Relaxed structures: NbCo4Pt

Biaxial strain was applied to NbCo4Pt in the (001) plane. Positive strain is tensile. The atoms and the rest of the lattice relaxed, so that the only stress is the imposed one.

NbCo4Pt (F-43m), spin-polarized, relaxed in LDA (our DFT code):
{"group": "F-43m", "cell": {"a": 6.539}, "sites": [["Co", "16e", 0.1242, 0.1242, 0.6242], ["Nb", "4a", 0, 0, 0], ["Pt", "4c", 0.25, 0.25, 0.25]]}

NbCo4Pt (F-43m), -1.5% biaxial strain in the (001) plane, spin-polarized, relaxed in PBEsol (VASP):
{"group": "I-4m2", "cell": {"a": 4.599, "c": 6.687}, "sites": [["Co", "8i", 0, 0.2486, 0.3757], ["Nb", "2a", 0, 0, 0], ["Pt", "2d", 0, 0.5, 0.75]]}

NbCo4Pt (F-43m), -1.5% biaxial strain in the (001) plane, spin-polarized, relaxed in LDA (our DFT code):
{"group": "I-4m2", "cell": {"a": 4.555, "c": 6.631}, "sites": [["Co", "8i", 0, 0.2484, 0.3758], ["Nb", "2a", 0, 0, 0], ["Pt", "2d", 0, 0.5, 0.75]]}

NbCo4Pt (F-43m), -1.5% biaxial strain in the (001) plane, spin-polarized, relaxed in r2SCAN (our DFT code) (doubtful):
{"group": "I-4m2", "cell": {"a": 4.673, "c": 6.816}, "sites": [["Co", "8i", 0, 0.2508, 0.3745], ["Nb", "2a", 0, 0, 0], ["Pt", "2d", 0, 0.5, 0.75]]}

NbCo4Pt (F-43m), +1.5% biaxial strain in the (001) plane, spin-polarized, relaxed in PBEsol (VASP):
{"group": "I-4m2", "cell": {"a": 4.739, "c": 6.518}, "sites": [["Co", "8i", 0, 0.2486, 0.6244], ["Nb", "2a", 0, 0, 0], ["Pt", "2c", 0, 0.5, 0.25]]}

NbCo4Pt (F-43m), +1.5% biaxial strain in the (001) plane, spin-polarized, relaxed in LDA (our DFT code):
{"group": "I-4m2", "cell": {"a": 4.693, "c": 6.453}, "sites": [["Co", "8i", 0, 0.2483, 0.3758], ["Nb", "2a", 0, 0, 0], ["Pt", "2d", 0, 0.5, 0.75]]}

NbCo4Pt (F-43m), +1.5% biaxial strain in the (001) plane, spin-polarized, relaxed in r2SCAN (our DFT code) (doubtful):
{"group": "I-4m2", "cell": {"a": 4.815, "c": 6.607}, "sites": [["Co", "8i", 0, 0.2507, 0.374], ["Nb", "2a", 0, 0, 0], ["Pt", "2d", 0, 0.5, 0.75]]}

NbCo4Pt (F-43m), +3% biaxial strain in the (001) plane, spin-polarized, relaxed in PBEsol (VASP) (doubtful):
{"group": "I-4m2", "cell": {"a": 4.809, "c": 6.434}, "sites": [["Co", "8i", 0, 0.2485, 0.3754], ["Nb", "2a", 0, 0, 0], ["Pt", "2d", 0, 0.5, 0.75]]}

NbCo4Pt (F-43m), +3% biaxial strain in the (001) plane, spin-polarized, relaxed in LDA (our DFT code):
{"group": "I-4m2", "cell": {"a": 4.763, "c": 6.37}, "sites": [["Co", "8i", 0, 0.2483, 0.3756], ["Nb", "2a", 0, 0, 0], ["Pt", "2d", 0, 0.5, 0.75]]}

NbCo4Pt (F-43m), +3% biaxial strain in the (001) plane, spin-polarized, relaxed in r2SCAN (our DFT code) (doubtful):
{"group": "I-4m2", "cell": {"a": 4.886, "c": 6.52}, "sites": [["Co", "8i", 0, 0.25, 0.6269], ["Nb", "2a", 0, 0, 0], ["Pt", "2c", 0, 0.5, 0.25]]}

NbCo4Pt (F-43m), +3% biaxial strain in the (001) plane, other dimensions held, spin-polarized, relaxed in PBEsol (VASP):
{"group": "I-4m2", "cell": {"a": 4.809, "c": 6.602}, "sites": [["Co", "8i", 0, 0.2486, 0.3755], ["Nb", "2a", 0, 0, 0], ["Pt", "2d", 0, 0.5, 0.75]]}

NbCo4Pt (F-43m), +3% biaxial strain in the (001) plane, other dimensions held, spin-polarized, relaxed in LDA (our DFT code):
{"group": "I-4m2", "cell": {"a": 4.763, "c": 6.539}, "sites": [["Co", "8i", 0, 0.2484, 0.3757], ["Nb", "2a", 0, 0, 0], ["Pt", "2d", 0, 0.5, 0.75]]}

NbCo4Pt (F-43m), +3% biaxial strain in the (001) plane, other dimensions held, spin-polarized, relaxed in r2SCAN (our DFT code) (doubtful):
{"group": "I-4m2", "cell": {"a": 4.886, "c": 6.709}, "sites": [["Co", "8i", 0, 0.2511, 0.6264], ["Nb", "2a", 0, 0, 0], ["Pt", "2c", 0, 0.5, 0.25]]}
